Relaxed structures: Zn6SeSTe4

Biaxial strain was applied to Zn6SeSTe4 in the (010) plane. Positive strain is tensile. Indices refer to the conventional cell of the ordered crystal (I222). The atoms and the rest of the lattice relaxed, so that the only stress is the imposed one.

Zn6SeSTe4 (I222), -0.8% biaxial strain in the (010) plane, relaxed in HSE06:
{"group": "I222", "cell": {"a": 4.222, "b": 7.157, "c": 18.733}, "sites": [["S", "2d", 0, 0.5, 0], ["Se", "2b", 0, 0.5, 0.5], ["Te", "8k", 0.2449, 0.2465, 0.3381], ["Zn", "4j", 0, 0.5, 0.251], ["Zn", "8k", 0.2416, 0.2578, 0.0745]]}

Zn6SeSTe4 (I222), -0.8% biaxial strain in the (010) plane, relaxed in PBEsol:
{"group": "I222", "cell": {"a": 4.177, "b": 7.089, "c": 18.402}, "sites": [["S", "2d", 0, 0.5, 0], ["Se", "2b", 0, 0.5, 0.5], ["Te", "8k", 0.2444, 0.2462, 0.3383], ["Zn", "4j", 0, 0.5, 0.2511], ["Zn", "8k", 0.2416, 0.2583, 0.0739]]}

Zn6SeSTe4 (I222), -0.8% biaxial strain in the (010) plane, relaxed in r2SCAN:
{"group": "I222", "cell": {"a": 4.204, "b": 7.142, "c": 18.678}, "sites": [["S", "2d", 0, 0.5, 0], ["Se", "2b", 0, 0.5, 0.5], ["Te", "8k", 0.2452, 0.2466, 0.3381], ["Zn", "4j", 0, 0.5, 0.251], ["Zn", "8k", 0.2419, 0.258, 0.0743]]}

Zn6SeSTe4 (I222), -0.8% biaxial strain in the (010) plane, relaxed in r2SCAN+rVV10:
{"group": "I222", "cell": {"a": 4.179, "b": 7.104, "c": 18.6}, "sites": [["S", "2d", 0, 0.5, 0], ["Se", "2b", 0, 0.5, 0.5], ["Te", "8k", 0.2454, 0.2467, 0.3381], ["Zn", "4j", 0, 0.5, 0.251], ["Zn", "8k", 0.2424, 0.2581, 0.0742]]}

Zn6SeSTe4 (I222), -1.6% biaxial strain in the (010) plane, relaxed in HSE06:
{"group": "I222", "cell": {"a": 4.188, "b": 7.204, "c": 18.581}, "sites": [["S", "2d", 0, 0.5, 0], ["Se", "2b", 0, 0.5, 0.5], ["Te", "8k", 0.2447, 0.2464, 0.3379], ["Zn", "4j", 0, 0.5, 0.2511], ["Zn", "8k", 0.2418, 0.2579, 0.0741]]}

Zn6SeSTe4 (I222), -1.6% biaxial strain in the (010) plane, relaxed in PBEsol:
{"group": "I222", "cell": {"a": 4.144, "b": 7.139, "c": 18.254}, "sites": [["S", "2d", 0, 0.5, 0], ["Se", "2b", 0, 0.5, 0.5], ["Te", "8k", 0.2441, 0.2461, 0.3381], ["Zn", "4j", 0, 0.5, 0.2512], ["Zn", "8k", 0.2416, 0.2584, 0.0734]]}

Zn6SeSTe4 (I222), -1.6% biaxial strain in the (010) plane, relaxed in r2SCAN:
{"group": "I222", "cell": {"a": 4.17, "b": 7.187, "c": 18.528}, "sites": [["S", "2d", 0, 0.5, 0], ["Se", "2b", 0, 0.5, 0.5], ["Te", "8k", 0.245, 0.2464, 0.338], ["Zn", "4j", 0, 0.5, 0.2511], ["Zn", "8k", 0.2421, 0.258, 0.0739]]}

Zn6SeSTe4 (I222), -1.6% biaxial strain in the (010) plane, relaxed in r2SCAN+rVV10:
{"group": "I222", "cell": {"a": 4.146, "b": 7.15, "c": 18.45}, "sites": [["S", "2d", 0, 0.5, 0], ["Se", "2b", 0, 0.5, 0.5], ["Te", "8k", 0.2452, 0.2466, 0.338], ["Zn", "4j", 0, 0.5, 0.251], ["Zn", "8k", 0.2425, 0.2581, 0.0737]]}

Zn6SeSTe4 (I222), -2.4% biaxial strain in the (010) plane, relaxed in HSE06:
{"group": "I222", "cell": {"a": 4.154, "b": 7.251, "c": 18.43}, "sites": [["S", "2d", 0, 0.5, 0], ["Se", "2b", 0, 0.5, 0.5], ["Te", "8k", 0.2445, 0.2463, 0.3378], ["Zn", "4j", 0, 0.5, 0.2511], ["Zn", "8k", 0.2419, 0.258, 0.0736]]}

Zn6SeSTe4 (I222), -2.4% biaxial strain in the (010) plane, relaxed in PBEsol:
{"group": "I222", "cell": {"a": 4.11, "b": 7.191, "c": 18.105}, "sites": [["S", "2d", 0, 0.5, 0], ["Se", "2b", 0, 0.5, 0.5], ["Te", "8k", 0.244, 0.2461, 0.338], ["Zn", "4j", 0, 0.5, 0.2512], ["Zn", "8k", 0.2418, 0.2584, 0.0728]]}

Zn6SeSTe4 (I222), -2.4% biaxial strain in the (010) plane, relaxed in r2SCAN:
{"group": "I222", "cell": {"a": 4.137, "b": 7.234, "c": 18.377}, "sites": [["S", "2d", 0, 0.5, 0], ["Se", "2b", 0, 0.5, 0.5], ["Te", "8k", 0.2449, 0.2464, 0.3379], ["Zn", "4j", 0, 0.5, 0.2511], ["Zn", "8k", 0.2423, 0.2582, 0.0733]]}

Zn6SeSTe4 (I222), -2.4% biaxial strain in the (010) plane, relaxed in r2SCAN+rVV10:
{"group": "I222", "cell": {"a": 4.112, "b": 7.198, "c": 18.3}, "sites": [["S", "2d", 0, 0.5, 0], ["Se", "2b", 0, 0.5, 0.5], ["Te", "8k", 0.2451, 0.2466, 0.3379], ["Zn", "4j", 0, 0.5, 0.2511], ["Zn", "8k", 0.2427, 0.2582, 0.0732]]}

Zn6SeSTe4 (I222), -2.4% biaxial strain in the (010) plane, other dimensions held, relaxed in HSE06:
{"group": "I222", "cell": {"a": 4.154, "b": 7.111, "c": 18.43}, "sites": [["S", "2d", 0, 0.5, 0], ["Se", "2b", 0, 0.5, 0.5], ["Te", "8k", 0.245, 0.2465, 0.338], ["Zn", "4j", 0, 0.5, 0.251], ["Zn", "8k", 0.2422, 0.258, 0.0741]]}

Zn6SeSTe4 (I222), -2.4% biaxial strain in the (010) plane, other dimensions held, relaxed in PBEsol:
{"group": "I222", "cell": {"a": 4.11, "b": 7.039, "c": 18.105}, "sites": [["S", "2d", 0, 0.5, 0], ["Se", "2b", 0, 0.5, 0.5], ["Te", "8k", 0.2446, 0.2463, 0.3383], ["Zn", "4j", 0, 0.5, 0.2511], ["Zn", "8k", 0.2422, 0.2584, 0.0734]]}

Zn6SeSTe4 (I222), -2.4% biaxial strain in the (010) plane, other dimensions held, relaxed in r2SCAN:
{"group": "I222", "cell": {"a": 4.137, "b": 7.097, "c": 18.377}, "sites": [["S", "2d", 0, 0.5, 0], ["Se", "2b", 0, 0.5, 0.5], ["Te", "8k", 0.2452, 0.2465, 0.3381], ["Zn", "4j", 0, 0.5, 0.2511], ["Zn", "8k", 0.2425, 0.2581, 0.0738]]}

Zn6SeSTe4 (I222), -2.4% biaxial strain in the (010) plane, other dimensions held, relaxed in r2SCAN+rVV10:
{"group": "I222", "cell": {"a": 4.112, "b": 7.057, "c": 18.3}, "sites": [["S", "2d", 0, 0.5, 0], ["Se", "2b", 0, 0.5, 0.5], ["Te", "8k", 0.2456, 0.2468, 0.3381], ["Zn", "4j", 0, 0.5, 0.251], ["Zn", "8k", 0.243, 0.2582, 0.0737]]}
